Relaxed structures: TiCoNiSi3

Biaxial strain was applied to TiCoNiSi3 in the (0001) plane. Positive strain is tensile. Indices refer to the conventional cell of the ordered crystal (R3m). The atoms and the rest of the lattice relaxed, so that the only stress is the imposed one.

TiCoNiSi3 (R3m), -2% biaxial strain in the (0001) plane, relaxed in PBE (VASP):
{"group": "R3m", "cell": {"a": 3.764, "c": 19.881}, "sites": [["Co", "3a", 0, 0, 0.5034], ["Ni", "3a", 0, 0, 0.9975], ["Si", "3a", 0, 0, 0.3767], ["Si", "3a", 0, 0, 0.6184], ["Si", "3a", 0, 0, 0.8775], ["Ti", "3a", 0, 0, 0.1266]]}

TiCoNiSi3 (R3m), -1% biaxial strain in the (0001) plane, relaxed in PBE (VASP):
{"group": "R3m", "cell": {"a": 3.802, "c": 19.702}, "sites": [["Co", "3a", 0, 0, 0.5034], ["Ni", "3a", 0, 0, 0.9975], ["Si", "3a", 0, 0, 0.3765], ["Si", "3a", 0, 0, 0.6193], ["Si", "3a", 0, 0, 0.8765], ["Ti", "3a", 0, 0, 0.1269]]}

TiCoNiSi3 (R3m), +1% biaxial strain in the (0001) plane, relaxed in PBE (VASP):
{"group": "R3m", "cell": {"a": 3.879, "c": 19.361}, "sites": [["Co", "3a", 0, 0, 0.5034], ["Ni", "3a", 0, 0, 0.9974], ["Si", "3a", 0, 0, 0.3761], ["Si", "3a", 0, 0, 0.6213], ["Si", "3a", 0, 0, 0.8743], ["Ti", "3a", 0, 0, 0.1275]]}

TiCoNiSi3 (R3m), +2% biaxial strain in the (0001) plane, relaxed in PBE (VASP):
{"group": "R3m", "cell": {"a": 3.918, "c": 19.204}, "sites": [["Co", "3a", 0, 0, 0.5033], ["Ni", "3a", 0, 0, 0.9974], ["Si", "3a", 0, 0, 0.376], ["Si", "3a", 0, 0, 0.6223], ["Si", "3a", 0, 0, 0.8732], ["Ti", "3a", 0, 0, 0.1278]]}

TiCoNiSi3 (R3m), +2% biaxial strain in the (0001) plane, other dimensions held, relaxed in PBE (VASP):
{"group": "R3m", "cell": {"a": 3.918, "c": 19.526}, "sites": [["Co", "3a", 0, 0, 0.5034], ["Ni", "3a", 0, 0, 0.9974], ["Si", "3a", 0, 0, 0.3764], ["Si", "3a", 0, 0, 0.6212], ["Si", "3a", 0, 0, 0.8739], ["Ti", "3a", 0, 0, 0.1278]]}
